Relaxed structures: Sr3SnO

Superlattices of Sr3SnO and Sr3SiO were built with (001) interfaces. Each has n planes of Sn and then n of Si, and n was varied. Each stands free: its atoms and lattice relaxed, so the two kinds of layer share one in-plane lattice. The two pure crystals are given unstrained, in the same structure.

Sr3SnO (Pm-3m), relaxed in r2SCAN+rVV10 (our DFT code):
{"group": "Pm-3m", "cell": {"a": 5.122}, "sites": [["O", "1b", 0.5, 0.5, 0.5], ["Sn", "1a", 0, 0, 0], ["Sr", "3c", 0, 0.5, 0.5]]}

Sr3SnO (Pm-3m), relaxed in PBEsol0 (our DFT code):
{"group": "Pm-3m", "cell": {"a": 5.092}, "sites": [["O", "1b", 0.5, 0.5, 0.5], ["Sn", "1a", 0, 0, 0], ["Sr", "3c", 0, 0.5, 0.5]]}

Sr6SnSiO2 (P4/mmm), 1 + 1 superlattice, relaxed in PBEsol (our DFT code):
{"group": "P4/mmm", "cell": {"a": 5.038, "c": 10.07}, "sites": [["O", "2h", 0.5, 0.5, 0.2472], ["Si", "1a", 0, 0, 0], ["Sn", "1b", 0, 0, 0.5], ["Sr", "1c", 0.5, 0.5, 0], ["Sr", "1d", 0.5, 0.5, 0.5], ["Sr", "4i", 0, 0.5, 0.2443]]}

Sr6SnSiO2 (P4/mmm), 1 + 1 superlattice, relaxed in N12 (VASP):
{"group": "P4/mmm", "cell": {"a": 5.028, "c": 10.053}, "sites": [["O", "2h", 0.5, 0.5, 0.2469], ["Si", "1a", 0, 0, 0], ["Sn", "1b", 0, 0, 0.5], ["Sr", "1c", 0.5, 0.5, 0], ["Sr", "1d", 0.5, 0.5, 0.5], ["Sr", "4i", 0, 0.5, 0.2427]]}

Sr6SnSiO2 (P4/mmm), 1 + 1 superlattice, relaxed in r2SCAN+rVV10 (our DFT code):
{"group": "P4/mmm", "cell": {"a": 5.068, "c": 10.137}, "sites": [["O", "2h", 0.5, 0.5, 0.2472], ["Si", "1a", 0, 0, 0], ["Sn", "1b", 0, 0, 0.5], ["Sr", "1c", 0.5, 0.5, 0], ["Sr", "1d", 0.5, 0.5, 0.5], ["Sr", "4i", 0, 0.5, 0.2447]]}

Sr6SnSiO2 (P4/mmm), 1 + 1 superlattice, relaxed in HSE06 (our DFT code):
{"group": "P4/mmm", "cell": {"a": 5.089, "c": 10.177}, "sites": [["O", "2h", 0.5, 0.5, 0.2465], ["Si", "1a", 0, 0, 0], ["Sn", "1b", 0, 0, 0.5], ["Sr", "1c", 0.5, 0.5, 0], ["Sr", "1d", 0.5, 0.5, 0.5], ["Sr", "4i", 0, 0.5, 0.2445]]}

Sr6SnSiO2 (P4/mmm), 1 + 1 superlattice, relaxed in PBEsol0 (our DFT code):
{"group": "P4/mmm", "cell": {"a": 5.037, "c": 10.073}, "sites": [["O", "2h", 0.5, 0.5, 0.2469], ["Si", "1a", 0, 0, 0], ["Sn", "1b", 0, 0, 0.5], ["Sr", "1c", 0.5, 0.5, 0], ["Sr", "1d", 0.5, 0.5, 0.5], ["Sr", "4i", 0, 0.5, 0.2449]]}

Sr6SnSiO2 (P4/mmm), 2 + 2 superlattice, relaxed in r2SCAN (our DFT code):
{"group": "P4/mmm", "cell": {"a": 5.091, "c": 20.375}, "sites": [["O", "1c", 0.5, 0.5, 0], ["O", "1d", 0.5, 0.5, 0.5], ["O", "2h", 0.5, 0.5, 0.2465], ["Si", "2g", 0, 0, 0.1229], ["Sn", "2g", 0, 0, 0.3728], ["Sr", "2e", 0, 0.5, 0.5], ["Sr", "2f", 0, 0.5, 0], ["Sr", "2h", 0.5, 0.5, 0.1231], ["Sr", "2h", 0.5, 0.5, 0.373], ["Sr", "4i", 0, 0.5, 0.2452]]}

Sr6SnSiO2 (P4/mmm), 2 + 2 superlattice, relaxed in PBEsol (our DFT code):
{"group": "P4/mmm", "cell": {"a": 5.032, "c": 20.184}, "sites": [["O", "1c", 0.5, 0.5, 0], ["O", "1d", 0.5, 0.5, 0.5], ["O", "2h", 0.5, 0.5, 0.2467], ["Si", "2g", 0, 0, 0.1231], ["Sn", "2g", 0, 0, 0.3729], ["Sr", "2e", 0, 0.5, 0.5], ["Sr", "2f", 0, 0.5, 0], ["Sr", "2h", 0.5, 0.5, 0.123], ["Sr", "2h", 0.5, 0.5, 0.3729], ["Sr", "4i", 0, 0.5, 0.2448]]}

Sr6SnSiO2 (P4/mmm), 2 + 2 superlattice, relaxed in N12 (VASP):
{"group": "P4/mmm", "cell": {"a": 5.021, "c": 20.168}, "sites": [["O", "1c", 0.5, 0.5, 0], ["O", "1d", 0.5, 0.5, 0.5], ["O", "2h", 0.5, 0.5, 0.2454], ["Si", "2g", 0, 0, 0.1225], ["Sn", "2g", 0, 0, 0.3723], ["Sr", "2e", 0, 0.5, 0.5], ["Sr", "2f", 0, 0.5, 0], ["Sr", "2h", 0.5, 0.5, 0.1221], ["Sr", "2h", 0.5, 0.5, 0.3722], ["Sr", "4i", 0, 0.5, 0.2429]]}

Sr6SnSiO2 (P4/mmm), 2 + 2 superlattice, relaxed in r2SCAN+rVV10 (our DFT code):
{"group": "P4/mmm", "cell": {"a": 5.067, "c": 20.286}, "sites": [["O", "1c", 0.5, 0.5, 0], ["O", "1d", 0.5, 0.5, 0.5], ["O", "2h", 0.5, 0.5, 0.2467], ["Si", "2g", 0, 0, 0.123], ["Sn", "2g", 0, 0, 0.3729], ["Sr", "2e", 0, 0.5, 0.5], ["Sr", "2f", 0, 0.5, 0], ["Sr", "2h", 0.5, 0.5, 0.1231], ["Sr", "2h", 0.5, 0.5, 0.373], ["Sr", "4i", 0, 0.5, 0.2452]]}

Sr6SnSiO2 (P4/mmm), 2 + 2 superlattice, relaxed in HSE06 (our DFT code):
{"group": "P4/mmm", "cell": {"a": 5.089, "c": 20.359}, "sites": [["O", "1c", 0.5, 0.5, 0], ["O", "1d", 0.5, 0.5, 0.5], ["O", "2h", 0.5, 0.5, 0.2462], ["Si", "2g", 0, 0, 0.1228], ["Sn", "2g", 0, 0, 0.3727], ["Sr", "2e", 0, 0.5, 0.5], ["Sr", "2f", 0, 0.5, 0], ["Sr", "2h", 0.5, 0.5, 0.123], ["Sr", "2h", 0.5, 0.5, 0.373], ["Sr", "4i", 0, 0.5, 0.2452]]}

Sr6SnSiO2 (P4/mmm), 2 + 2 superlattice, relaxed in PBEsol0 (our DFT code):
{"group": "P4/mmm", "cell": {"a": 5.036, "c": 20.151}, "sites": [["O", "1c", 0.5, 0.5, 0], ["O", "1d", 0.5, 0.5, 0.5], ["O", "2h", 0.5, 0.5, 0.2466], ["Si", "2g", 0, 0, 0.1228], ["Sn", "2g", 0, 0, 0.3728], ["Sr", "2e", 0, 0.5, 0.5], ["Sr", "2f", 0, 0.5, 0], ["Sr", "2h", 0.5, 0.5, 0.1232], ["Sr", "2h", 0.5, 0.5, 0.3732], ["Sr", "4i", 0, 0.5, 0.2456]]}

Sr3SiO (Pm-3m), unstable to distortion according to a learned potential, relaxed in PBEsol (our DFT code):
{"group": "Pm-3m", "cell": {"a": 4.984}, "sites": [["O", "1b", 0.5, 0.5, 0.5], ["Si", "1a", 0, 0, 0], ["Sr", "3c", 0, 0.5, 0.5]]}

Sr3SiO (Pm-3m), unstable to distortion according to a learned potential, relaxed in N12 (VASP):
{"group": "Pm-3m", "cell": {"a": 4.959}, "sites": [["O", "1b", 0.5, 0.5, 0.5], ["Si", "1a", 0, 0, 0], ["Sr", "3c", 0, 0.5, 0.5]]}

Sr3SiO (Pm-3m), unstable to distortion according to a learned potential, relaxed in r2SCAN+rVV10 (our DFT code):
{"group": "Pm-3m", "cell": {"a": 5.015}, "sites": [["O", "1b", 0.5, 0.5, 0.5], ["Si", "1a", 0, 0, 0], ["Sr", "3c", 0, 0.5, 0.5]]}

Sr3SiO (Pm-3m), unstable to distortion according to a learned potential, relaxed in HSE06 (our DFT code):
{"group": "Pm-3m", "cell": {"a": 5.03}, "sites": [["O", "1b", 0.5, 0.5, 0.5], ["Si", "1a", 0, 0, 0], ["Sr", "3c", 0, 0.5, 0.5]]}

Sr3SiO (Pm-3m), unstable to distortion according to a learned potential, relaxed in PBEsol0 (our DFT code):
{"group": "Pm-3m", "cell": {"a": 4.981}, "sites": [["O", "1b", 0.5, 0.5, 0.5], ["Si", "1a", 0, 0, 0], ["Sr", "3c", 0, 0.5, 0.5]]}
